Relaxed structures: TaWMo2S8

One point defect at a time was put into TaWMo2S8: S vacancy (site 2 of 4); S vacancy (site 4 of 4); S-on-Mo antisite. The perfect cell has 36 atoms. Its lattice was held, and the atoms relaxed.

A neutral S vacancy (site 2 of 4) in TaWMo2S8 (P-6m2), 36-atom cell, relaxed in PBE+D3(BJ) (GPAW):
{"group": "P31m", "cell": {"a": 5.524, "c": 24.058}, "sites": [["Mo", "3c", 0, 0.6641, 0.2494], ["Mo", "3c", 0, "2/3", 0.7504], ["S", "1a", 0, 0, 0.311], ["S", "1a", 0, 0, 0.6859], ["S", "1a", 0, 0, 0.8149], ["S", "2b", "1/3", "2/3", 0.185], ["S", "2b", "1/3", "2/3", 0.3144], ["S", "2b", "1/3", "2/3", 0.6859], ["S", "2b", "1/3", "2/3", 0.8149], ["S", "3c", 0, 0.6665, 0.5668], ["S", "3c", 0, 0.6667, 0.9355], ["S", "3c", 0, 0.6668, 0.0654], ["S", "3c", 0, 0.6671, 0.433], ["Ta", "1a", 0, 0, 0.5], ["Ta", "2b", "1/3", "2/3", 0.4998], ["W", "1a", 0, 0, 0.0005], ["W", "2b", "1/3", "2/3", 0.0005]]}

A neutral S vacancy (site 4 of 4) in TaWMo2S8 (P-6m2), 36-atom cell, relaxed in PBE+D3(BJ) (GPAW):
{"group": "P31m", "cell": {"a": 5.524, "c": 24.058}, "sites": [["Mo", "1a", 0, 0, 0.2502], ["Mo", "1a", 0, 0, 0.7502], ["Mo", "2b", "1/3", "2/3", 0.2503], ["Mo", "2b", "1/3", "2/3", 0.7501], ["S", "1a", 0, 0, 0.0652], ["S", "1a", 0, 0, 0.4336], ["S", "1a", 0, 0, 0.9353], ["S", "2b", "1/3", "2/3", 0.0652], ["S", "2b", "1/3", "2/3", 0.4323], ["S", "2b", "1/3", "2/3", 0.5667], ["S", "2b", "1/3", "2/3", 0.9353], ["S", "3c", 0, 0.3327, 0.3147], ["S", "3c", 0, 0.3329, 0.6856], ["S", "3c", 0, 0.3334, 0.8146], ["S", "3c", 0, 0.3336, 0.1858], ["Ta", "3c", 0, 0.3357, 0.4988], ["W", "3c", 0, 0.3333, 0.0002]]}

A neutral S-on-Mo antisite in TaWMo2S8 (P-6m2), 36-atom cell, relaxed in PBE+D3(BJ) (GPAW):
{"group": "P31m", "cell": {"a": 5.524, "c": 24.058}, "sites": [["Mo", "1a", 0, 0, 0.7504], ["Mo", "2b", "1/3", "2/3", 0.2422], ["Mo", "2b", "1/3", "2/3", 0.7504], ["S", "1a", 0, 0, 0.0642], ["S", "1a", 0, 0, 0.2773], ["S", "1a", 0, 0, 0.4335], ["S", "1a", 0, 0, 0.5673], ["S", "1a", 0, 0, 0.9346], ["S", "2b", "1/3", "2/3", 0.0645], ["S", "2b", "1/3", "2/3", 0.4339], ["S", "2b", "1/3", "2/3", 0.5674], ["S", "2b", "1/3", "2/3", 0.9346], ["S", "3c", 0, 0.3333, 0.6859], ["S", "3c", 0, 0.3333, 0.8148], ["S", "3c", 0, 0.343, 0.181], ["S", "3c", 0, 0.3509, 0.3135], ["Ta", "3c", 0, 0.3333, 0.5007], ["W", "3c", 0, 0.3335, 0.9996]]}
